Relaxed structures: Y2O2Se

Hydrostatic pressure was applied to Y2O2Se. The atoms and the lattice relaxed at each pressure.

Y2O2Se (I4/mmm), at 1.5 GPa, relaxed in PBEsol (Quantum ESPRESSO):
{"group": "I4/mmm", "cell": {"a": 3.771, "c": 11.867}, "sites": [["O", "4d", 0, 0.5, 0.25], ["Se", "2a", 0, 0, 0], ["Y", "4e", 0, 0, 0.3446]]}

Y2O2Se (I4/mmm), at 3 GPa, relaxed in PBEsol (Quantum ESPRESSO):
{"group": "I4/mmm", "cell": {"a": 3.755, "c": 11.791}, "sites": [["O", "4d", 0, 0.5, 0.25], ["Se", "2a", 0, 0, 0], ["Y", "4e", 0, 0, 0.3453]]}

Y2O2Se (I4/mmm), at 6 GPa, relaxed in PBEsol (Quantum ESPRESSO):
{"group": "I4/mmm", "cell": {"a": 3.725, "c": 11.65}, "sites": [["O", "4d", 0, 0.5, 0.25], ["Se", "2a", 0, 0, 0], ["Y", "4e", 0, 0, 0.3467]]}
